Monoclinic Na3EuBi2S6 from first principles

Na3EuBi2S6 was derived from NaEuS2 (R-3m) by replacing 66.7% of the Eu by Bi in an ordered pattern.

The geometry is from PBEsol (our DFT code, 420 eV cutoff) under symmetry constraints. Values from the machine-learned potential PET-OMat-S and r2SCAN (our DFT code) follow a separate relaxation.

Computing times, on virtual CPUs of a shared AMD EPYC server
Method | k-points | One run
PBEsol (our DFT code) | 5×6×6 | 2.4 min on 1 CPU
r2SCAN (our DFT code) | 5×6×6 | 2 min on 2 CPUs
HSE12s (VASP) | 3×3×3 | not given
HSE06 (our DFT code) | 5×6×6 | 3.4 min on 16 CPUs
PET-OMat-S | n/a | under 1 s on 1 CPU
One run is the wall time to compute the 12-atom cell from scratch, at fixed geometry with those k-points, plus any analysis of its bands, orbitals and charges, which differs between methods.

The formation energy's elemental references include the S8 molecule. PBEsol: Without U the 4f levels lie too near the Fermi level. r2SCAN: Without U the 4f levels lie too near the Fermi level. Bulk Na3EuBi2S6 was computed with parallel spins. At its relaxed geometry under PBEsol, the lower of two antiparallel starts ends within 15 meV per magnetic atom, so the true order is left open.

The crystal is monoclinic (C2/m). Its primitive cell in extended XYZ format, in Å:
12
Lattice="0 2.3227 -6.6587 6.0375 -3.4844 -0.0001 -6.0375 -3.4844 -0.0001" pbc="T T T"
Na 5.994 -3.484 0
Na -1.969 -3.484 0
Na 2.013 -3.484 0
S -0.003 -4.645 -1.762
S -2.01 -1.161 -1.762
S 2.013 -1.166 -1.752
S 2.013 -3.48 -4.907
S -0.003 -0.001 -4.897
S -2.01 -3.485 -4.897
Eu -4.025 -2.323 -3.329
Bi 0.004 -2.323 -3.329
Bi 4.021 -2.323 -3.329

At 0 K, PBEsol finds no imaginary vibration at the zone centre. Its PBEsol energy of mixing from NaEuS2 and NaBiS2 in the R-3m structure is +6 meV/atom.

Property | PBEsol | PET-OMat-S | r2SCAN
Formation energy (eV/atom) | −1.061 | −1.028 | −1.210
Spin moment per atom (μB) | 0.50 | n/a | 0.50
Volume per atom (Å³) | 23.35 | 24.44 | 23.87
Bulk modulus (GPa) | 43 | 40 | 44

It has no band gap in PBEsol, and the states at the Fermi level are mainly Eu f.